Relaxed structures from a DFT study of interstitial Cl in CaF2 (Fm-3m)

They can include metastable forms and reference structures, such as a clean host or a free molecule. Learned potentials proposed many of the starting structures, and made any amorphous part.

A periodic cell (Ca20ClF40, charge +1), relaxed in DD-RSH-CAM:
61
Lattice="-2.7192 5.4383 8.1575 8.1575 5.4383 2.7192 -8.1575 5.4383 -2.7192" pbc="T T T"
F -4.101 4.135 -1.325
F -4.153 6.9 -1.342
F -6.816 6.751 -0.958
Ca -2.667 2.687 0.015
Ca 0.026 5.398 0.014
Ca -0.411 10.438 0.034
Ca -5.392 5.334 0.131
Ca -2.798 8.02 0.074
F -1.346 6.704 1.347
F -4.015 4.031 1.383
F -1.307 4.006 1.387
F 1.476 4.056 1.377
F -4.099 6.726 1.407
F 1.372 6.791 1.382
F 4.111 6.889 1.372
F -4.137 9.487 1.385
F 1.241 9.51 1.385
F 4.221 4.288 1.46
F -6.805 6.804 1.456
F -1.534 9.312 1.479
Ca -2.689 5.42 2.743
Ca -5.469 8.174 2.735
Ca -0.057 2.759 2.821
Ca 2.746 5.483 2.76
Ca 0 8.099 2.776
Ca -2.776 10.867 2.762
F -1.353 6.788 4.022
F -1.349 4.076 4.121
F 1.347 4.077 4.076
F 6.809 6.649 4.094
F 1.391 6.782 4.112
F 4.112 6.791 4.098
F -4.06 6.868 4.071
F -9.634 9.538 4.101
F 1.369 9.479 4.094
F -6.852 9.587 4.091
F -4.143 9.562 4.095
F -1.371 9.552 4.103
F -4.113 12.241 4.099
F -1.393 12.249 4.085
Ca -2.767 8.259 5.348
Ca 0.056 5.394 5.375
Ca 2.774 8.164 5.435
Ca -0.002 10.932 5.422
Ca -2.747 13.548 5.437
Ca -5.492 10.906 5.463
F -1.341 6.842 6.435
F 1.533 9.72 6.718
F -4.006 6.693 6.82
F 1.346 6.944 6.824
F -4.058 9.459 6.803
F -1.243 9.521 6.811
F 4.135 9.545 6.812
F -4.112 12.143 6.826
F -1.374 12.241 6.816
F 1.345 12.327 6.85
Ca 2.797 11.012 8.124
Cl -1.364 6.796 8.176
Ca 0.41 8.597 8.164
Ca -0.027 13.633 8.183
F 3.937 9.306 9.457

A periodic cell (Ca20ClF40, net moment 1 μB), relaxed in DD-RSH-CAM:
61
Lattice="-2.7192 5.4383 8.1575 8.1575 5.4383 2.7192 -8.1575 5.4383 -2.7192" pbc="T T T"
F -6.804 6.809 -1.411
Ca -0.027 0.036 0.036
Ca -2.719 2.719 -0.003
Ca -5.41 5.4 -0.041
Ca -0.039 5.411 0.013
Ca -2.719 8.156 -0.003
F -6.672 6.67 1.224
F -4.078 4.072 1.343
F -1.363 4.066 1.317
F 1.362 4.081 1.304
F -4.043 6.801 1.33
F 4.076 4.07 1.363
F -1.356 6.805 1.35
F 1.357 6.794 1.409
F 4.083 6.809 1.396
F -4.019 9.508 1.366
F -1.348 9.531 1.373
F 1.366 9.505 1.405
Ca 0.048 2.763 2.639
Ca -2.745 5.464 2.678
Ca 2.759 5.464 2.7
Ca -5.356 8.122 2.672
Cl -8.157 8.157 2.717
Ca -0.004 8.169 2.723
Ca -2.715 10.878 2.721
F 1.499 4.187 3.946
F -1.475 4.224 3.953
F -4.041 6.803 4.062
F 1.352 6.828 4.09
F 4.091 6.796 4.092
F 6.797 6.823 4.105
F -1.361 6.87 4.064
F -6.804 9.495 4.061
F -4.089 9.517 4.062
F 1.361 9.476 4.106
F -1.358 9.553 4.088
F -4.068 12.235 4.09
F -1.354 12.257 4.091
F -9.643 9.643 4.209
Ca -0.046 5.526 5.392
Ca 2.727 8.142 5.435
Ca -2.727 8.172 5.436
Ca -5.442 10.874 5.432
Ca 0.046 10.787 5.479
Ca -2.802 13.63 5.48
F -4.08 6.803 6.81
F -1.361 6.837 6.765
F 1.358 6.76 6.783
F 1.361 9.443 6.807
F -6.797 9.491 6.766
F -4.091 9.517 6.779
F -1.352 9.485 6.78
F 4.041 9.51 6.809
F -6.809 12.221 6.778
F -4.138 12.244 6.786
F -1.498 12.126 6.925
F 1.476 12.089 6.918
Ca 0.004 8.144 8.148
Ca 2.745 10.849 8.192
Ca -0.048 13.55 8.232
F 4.043 9.513 9.541

A periodic cell (Ca20ClF40, charge -1), relaxed in DD-RSH-CAM:
61
Lattice="-2.7192 5.4383 8.1575 8.1575 5.4383 2.7192 -8.1575 5.4383 -2.7192" pbc="T T T"
F -4.087 3.989 -1.332
F -4.101 6.682 -1.328
F -6.818 6.806 -1.259
Ca -2.757 2.609 -0.012
Ca -2.771 8.076 0.014
Ca -5.441 5.341 0.079
Ca 0.002 5.424 0.121
Ca 0.006 10.841 0.086
F -1.457 3.956 1.245
F 1.514 4.018 1.197
F -1.414 6.813 1.311
F -4.128 9.387 1.342
F -4.08 3.97 1.415
F 4.097 3.986 1.385
F -4.01 6.691 1.393
F 4.067 6.7 1.399
F 1.44 6.868 1.357
F -1.383 9.42 1.384
F 1.348 9.505 1.434
F -6.615 6.561 1.534
F -6.712 9.318 1.467
Ca 0.086 3.026 2.597
Ca -2.818 10.673 2.622
F 0.04 5.308 2.7
Ca 2.578 5.387 2.731
Ca -2.6 5.378 2.752
Ca -5.425 7.988 2.775
Ca -0.009 7.966 2.777
F 6.723 6.69 3.943
Cl -1.274 12.194 4.02
F -4.076 6.687 4.104
F 4.046 6.668 4.085
F -6.8 9.413 4.109
F -4.096 9.403 4.073
F -1.367 9.353 4.089
F 1.369 9.357 4.146
F -4.153 12.12 4.117
F -1.421 6.781 4.195
F 1.432 6.758 4.216
F -9.539 9.454 4.175
F -1.506 4.064 4.252
Ca -0.008 5.352 5.369
Ca -2.723 8.099 5.485
Ca 2.773 8.056 5.498
Ca -5.445 10.78 5.459
Ca 0.126 10.646 5.577
Ca -2.825 13.62 5.61
F -4.086 6.746 6.769
F 1.337 6.669 6.839
F -1.331 9.405 6.797
F -4.071 9.476 6.79
F -4.124 12.188 6.83
F -1.361 6.702 6.866
F 1.412 9.363 6.88
F 4.046 9.432 6.878
F 1.352 12.113 6.898
F -1.392 12.156 6.914
Ca 0.031 8.013 8.169
Ca 2.722 10.805 8.22
Ca -0.002 13.55 8.171
F 4.047 9.499 9.615

A periodic cell (Ca20ClF40, atomic moments summing to 0.9 μB), relaxed in r2SCAN:
61
Lattice="-2.7192 5.4383 8.1575 8.1575 5.4383 2.7192 -8.1575 5.4383 -2.7192" pbc="T T T"
F -3.95 3.948 -1.252
F -6.802 6.802 -1.35
F -3.969 6.915 -1.225
Ca -2.675 2.677 0.024
Ca 0.007 5.428 0.006
Ca -2.699 8.191 0.04
Ca -5.393 5.397 0.051
F -6.787 6.795 1.338
F 1.368 4.041 1.363
F -4.044 4.077 1.381
F -1.346 4.068 1.355
F 1.339 6.736 1.372
F -4.083 6.791 1.405
F -1.366 6.793 1.361
F 4.054 6.763 1.363
F -4.093 9.518 1.371
F -1.388 9.53 1.372
F 1.236 9.387 1.477
Ca -0.008 2.731 2.732
Ca -2.721 5.439 2.719
Ca 2.717 5.427 2.724
Ca -5.438 8.147 2.706
Ca -2.721 10.878 2.719
Ca -0.038 8.132 2.756
F -9.632 9.401 3.944
F -1.361 4.087 4.033
F 1.344 4.083 4.098
F -4.098 6.81 4.083
F -1.4 6.802 4.057
F 1.348 6.792 4.05
F 4.095 6.791 4.078
F 6.836 6.772 4.084
F -6.8 9.515 4.067
F -4.122 9.543 4.072
F -1.381 9.527 4.082
F 1.366 9.525 4.108
F -4.056 12.223 4.068
F -1.351 12.236 4.069
Ca -0.052 5.481 5.385
Ca -2.768 8.2 5.415
Ca 2.753 8.186 5.401
Cl -8.159 10.878 5.438
Ca -0.003 10.891 5.434
Ca -2.745 13.565 5.399
Ca -5.395 10.924 5.489
F -1.494 6.929 6.69
F 1.478 6.93 6.68
F -4.119 6.785 6.798
F -4.045 9.531 6.797
F 4.079 9.525 6.796
F -1.341 9.554 6.795
F 1.374 9.58 6.785
F -4.04 12.244 6.809
F -1.356 12.21 6.803
F 1.345 12.275 6.794
Ca 0.042 8.228 8.107
Ca 2.706 10.889 8.152
Ca -0.049 13.527 8.206
F 1.349 9.545 9.512
F 4.033 9.511 9.505
Ca 5.389 10.829 10.825

A periodic cell (Ca20ClF40, atomic moments summing to 0.9 μB), relaxed in r2SCAN:
61
Lattice="-2.7192 5.4383 8.1575 8.1575 5.4383 2.7192 -8.1575 5.4383 -2.7192" pbc="T T T"
F -6.664 6.916 -1.469
Ca -2.757 2.747 -0.033
Ca -5.386 5.397 -0.046
Ca -0.006 5.451 0.013
Ca -2.732 8.147 -0.001
F 1.467 9.387 1.23
F -1.372 4.142 1.344
F -4.099 6.796 1.349
F -4.051 4.086 1.355
F 1.354 4.106 1.369
F 4.089 4.079 1.374
F -6.787 6.802 1.363
F -1.363 6.838 1.374
F 1.363 6.763 1.385
F -4.059 9.521 1.375
F -1.37 9.515 1.361
Ca -0.05 2.79 2.677
Ca 2.725 5.427 2.721
Ca -2.724 5.453 2.722
Ca -5.424 8.169 2.727
Cl 0.001 10.877 2.722
Ca 0.049 8.089 2.768
Ca -2.77 10.919 2.77
F 6.679 6.929 3.961
F -9.517 9.531 4.045
F 1.365 4.042 4.07
F -1.364 4.116 4.06
F 1.372 6.735 4.099
F -4.09 6.797 4.071
F -1.355 6.772 4.075
F 4.05 6.792 4.092
F -6.803 9.506 4.064
F -4.124 9.527 4.08
F -4.1 12.24 4.119
F -1.495 9.401 4.194
F 1.477 9.386 4.203
F -1.466 12.368 4.214
Ca 0.005 5.427 5.431
Ca -5.439 10.877 5.441
Ca -2.76 8.126 5.463
Ca 2.755 8.131 5.477
Ca -0.05 10.829 5.489
Ca -2.743 13.639 5.488
F -4.09 6.785 6.775
F -1.349 6.805 6.757
F 1.361 6.792 6.804
F -6.776 9.515 6.763
F -4.081 9.524 6.797
F -1.371 9.511 6.843
F 1.37 9.53 6.827
F 4.081 9.525 6.82
F -6.753 12.229 6.802
F -4.075 12.248 6.817
F -1.36 12.223 6.838
F 1.366 12.212 6.761
Ca -2.668 5.487 8.115
Ca 0.039 8.19 8.137
Ca 0.023 13.554 8.113
Ca 2.718 10.877 8.16
F 1.357 12.229 9.501
F 4.073 9.544 9.56
